Relaxed structures: BiSbTe3

Biaxial strain was applied to a sheet of BiSbTe3 in its plane. Positive strain is tensile. Only the atoms relaxed in the strained cells.

A sheet of BiSbTe3, +3.2% biaxial strain in its plane, relaxed in PBEsol (GPAW):
5
Lattice="4.418 0 0 -2.209 3.8261 0 0 0 20.44" pbc="T T F"
Te 0 2.551 6.631
Sb 0 0 8.237
Te 2.209 1.275 10.117
Bi 0 2.551 12.116
Te 0 0 13.808
